Relaxed structures: CoNi3Si8

Biaxial strain was applied to CoNi3Si8 in the (001) plane. Positive strain is tensile. Indices refer to the conventional cell of the ordered crystal (Cmmm). On the cubic axes of the simpler crystal in which Co and Ni aren't told apart, (001) is of the type {110}. The atoms and the rest of the lattice relaxed, so that the only stress is the imposed one.

CoNi3Si8 (Cmmm), relaxed in MS2 (VASP):
{"group": "Cmmm", "cell": {"a": 7.563, "b": 10.709, "c": 3.783}, "sites": [["Co", "2c", 0, 0.5, 0.5], ["Ni", "2d", 0, 0, 0.5], ["Ni", "4e", 0.25, 0.25, 0], ["Si", "4i", 0, 0.1261, 0], ["Si", "4i", 0, 0.3778, 0], ["Si", "8q", 0.2462, 0.3757, 0.5]]}

CoNi3Si8 (Cmmm), relaxed in WC (SIESTA):
{"group": "Cmmm", "cell": {"a": 7.599, "b": 10.737, "c": 3.805}, "sites": [["Co", "2c", 0, 0.5, 0.5], ["Ni", "2d", 0, 0, 0.5], ["Ni", "4e", 0.25, 0.25, 0], ["Si", "4i", 0, 0.1259, 0], ["Si", "4i", 0, 0.3781, 0], ["Si", "8q", 0.246, 0.3757, 0.5]]}

CoNi3Si8 (Cmmm), -0.5% biaxial strain in the (001) plane, relaxed in PBEsol (VASP):
{"group": "Cmmm", "cell": {"a": 7.532, "b": 10.644, "c": 3.805}, "sites": [["Co", "2c", 0, 0.5, 0.5], ["Ni", "2d", 0, 0, 0.5], ["Ni", "4e", 0.25, 0.25, 0], ["Si", "4i", 0, 0.1254, 0], ["Si", "4i", 0, 0.3785, 0], ["Si", "8q", 0.246, 0.3752, 0.5]]}

CoNi3Si8 (Cmmm), -0.5% biaxial strain in the (001) plane, relaxed in WC (SIESTA):
{"group": "Cmmm", "cell": {"a": 7.561, "b": 10.684, "c": 3.82}, "sites": [["Co", "2c", 0, 0.5, 0.5], ["Ni", "2d", 0, 0, 0.5], ["Ni", "4e", 0.25, 0.25, 0], ["Si", "4i", 0, 0.1254, 0], ["Si", "4i", 0, 0.3785, 0], ["Si", "8q", 0.246, 0.3751, 0.5]]}

CoNi3Si8 (Cmmm), +0.5% biaxial strain in the (001) plane, relaxed in PBEsol (VASP):
{"group": "Cmmm", "cell": {"a": 7.608, "b": 10.75, "c": 3.777}, "sites": [["Co", "2c", 0, 0.5, 0.5], ["Ni", "2d", 0, 0, 0.5], ["Ni", "4e", 0.25, 0.25, 0], ["Si", "4i", 0, 0.1264, 0], ["Si", "4i", 0, 0.3777, 0], ["Si", "8q", 0.246, 0.3762, 0.5]]}

CoNi3Si8 (Cmmm), +0.5% biaxial strain in the (001) plane, relaxed in WC (SIESTA):
{"group": "Cmmm", "cell": {"a": 7.637, "b": 10.791, "c": 3.792}, "sites": [["Co", "2c", 0, 0.5, 0.5], ["Ni", "2d", 0, 0, 0.5], ["Ni", "4e", 0.25, 0.25, 0], ["Si", "4i", 0, 0.1264, 0], ["Si", "4i", 0, 0.3777, 0], ["Si", "8q", 0.246, 0.3762, 0.5]]}

CoNi3Si8 (Cmmm), +1% biaxial strain in the (001) plane, relaxed in PBEsol (VASP):
{"group": "Cmmm", "cell": {"a": 7.646, "b": 10.804, "c": 3.765}, "sites": [["Co", "2c", 0, 0.5, 0.5], ["Ni", "2d", 0, 0, 0.5], ["Ni", "4e", 0.25, 0.25, 0], ["Si", "4i", 0, 0.1269, 0], ["Si", "4i", 0, 0.3773, 0], ["Si", "8q", 0.246, 0.3767, 0.5]]}

CoNi3Si8 (Cmmm), +1% biaxial strain in the (001) plane, relaxed in MS2 (VASP):
{"group": "Cmmm", "cell": {"a": 7.64, "b": 10.812, "c": 3.754}, "sites": [["Co", "2c", 0, 0.5, 0.5], ["Ni", "2d", 0, 0, 0.5], ["Ni", "4e", 0.25, 0.25, 0], ["Si", "4i", 0, 0.1273, 0], ["Si", "4i", 0, 0.3767, 0], ["Si", "8q", 0.2462, 0.377, 0.5]]}

CoNi3Si8 (Cmmm), +1% biaxial strain in the (001) plane, relaxed in WC (SIESTA):
{"group": "Cmmm", "cell": {"a": 7.675, "b": 10.845, "c": 3.778}, "sites": [["Co", "2c", 0, 0.5, 0.5], ["Ni", "2d", 0, 0, 0.5], ["Ni", "4e", 0.25, 0.25, 0], ["Si", "4i", 0, 0.1269, 0], ["Si", "4i", 0, 0.3772, 0], ["Si", "8q", 0.246, 0.3767, 0.5]]}

CoNi3Si8 (Cmmm), +1% biaxial strain in the (001) plane, other dimensions held, relaxed in PBEsol (VASP):
{"group": "Cmmm", "cell": {"a": 7.646, "b": 10.804, "c": 3.791}, "sites": [["Co", "2c", 0, 0.5, 0.5], ["Ni", "2d", 0, 0, 0.5], ["Ni", "4e", 0.25, 0.25, 0], ["Si", "4i", 0, 0.1265, 0], ["Si", "4i", 0, 0.3777, 0], ["Si", "8q", 0.2459, 0.3763, 0.5]]}

CoNi3Si8 (Cmmm), +1% biaxial strain in the (001) plane, other dimensions held, relaxed in WC (SIESTA):
{"group": "Cmmm", "cell": {"a": 7.675, "b": 10.845, "c": 3.805}, "sites": [["Co", "2c", 0, 0.5, 0.5], ["Ni", "2d", 0, 0, 0.5], ["Ni", "4e", 0.25, 0.25, 0], ["Si", "4i", 0, 0.1265, 0], ["Si", "4i", 0, 0.3776, 0], ["Si", "8q", 0.246, 0.3763, 0.5]]}
